Relaxed structures: TaNbC2

In TaNbC2, one C atom in 16 (next to 4 Nb and 2 Ta) was replaced by B or N. All runs used one cell of 32 atoms, in which the atoms and the lattice relaxed.

B substituting for C (next to 4 Nb and 2 Ta) in TaNbC2 (P4/mmm), 1 in 16, relaxed in PBEsol (VASP):
{"group": "I4/mmm", "cell": {"a": 8.904, "c": 8.911}, "sites": [["B", "2b", 0, 0, 0.5], ["C", "2a", 0, 0, 0], ["C", "4c", 0, 0.5, 0], ["C", "8h", 0.2499, 0.2499, 0], ["C", "16n", 0, 0.2503, 0.2498], ["Nb", "8i", 0, 0.25, 0], ["Nb", "8j", 0, 0.2516, 0.5], ["Ta", "4d", 0, 0.5, 0.25], ["Ta", "4e", 0, 0, 0.2473], ["Ta", "8f", 0.25, 0.25, 0.25]]}

N substituting for C (next to 4 Nb and 2 Ta) in TaNbC2 (P4/mmm), 1 in 16, relaxed in PBEsol (VASP):
{"group": "I4/mmm", "cell": {"a": 8.885, "c": 8.885}, "sites": [["C", "2a", 0, 0, 0], ["C", "4c", 0, 0.5, 0], ["C", "8h", 0.2494, 0.2494, 0.5], ["C", "16n", 0, 0.2494, 0.2506], ["N", "2b", 0, 0, 0.5], ["Nb", "8i", 0, 0.2493, 0], ["Nb", "8j", 0, 0.2569, 0.5], ["Ta", "4d", 0, 0.5, 0.25], ["Ta", "4e", 0, 0, 0.2452], ["Ta", "8f", 0.25, 0.25, 0.25]]}
